Relaxed structures: B5N4P

In B5N4P, every P atom was replaced by As or Sb. Each began in the structure of B5N4P, and the atoms and the lattice relaxed within its symmetry.

B5N4P (I-4), relaxed in PBEsol:
{"group": "I-4", "cell": {"a": 6.028, "c": 3.813}, "sites": [["B", "2a", 0, 0, 0], ["B", "8g", 0.1113, 0.2781, 0.4674], ["N", "8g", 0.0972, 0.8078, 0.2525], ["P", "2d", 0, 0.5, 0.75]]}

B5N4As (I-4), relaxed in PBEsol:
{"group": "I-4", "cell": {"a": 6.104, "c": 3.86}, "sites": [["As", "2d", 0, 0.5, 0.75], ["B", "2a", 0, 0, 0], ["B", "8g", 0.1135, 0.2731, 0.4604], ["N", "8g", 0.0966, 0.8095, 0.2536]]}

B5N4Sb (I-4), relaxed in PBEsol:
{"group": "I-4", "cell": {"a": 6.291, "c": 3.97}, "sites": [["B", "2a", 0, 0, 0], ["B", "8g", 0.1168, 0.2618, 0.4486], ["N", "8g", 0.095, 0.8144, 0.2549], ["Sb", "2d", 0, 0.5, 0.75]]}

B5N4As (I-4), held on the lattice of B5N4P, relaxed in r2SCAN:
{"group": "I-4", "cell": {"a": 6.046, "c": 3.822}, "sites": [["As", "2d", 0, 0.5, 0.75], ["B", "2a", 0, 0, 0], ["B", "8g", 0.1131, 0.2735, 0.4612], ["N", "8g", 0.0966, 0.8095, 0.2533]]}

B5N4As (I-4), held on the lattice of B5N4P, relaxed in PBEsol:
{"group": "I-4", "cell": {"a": 6.028, "c": 3.813}, "sites": [["As", "2d", 0, 0.5, 0.75], ["B", "2a", 0, 0, 0], ["B", "8g", 0.1144, 0.2729, 0.4593], ["N", "8g", 0.0968, 0.8096, 0.2532]]}
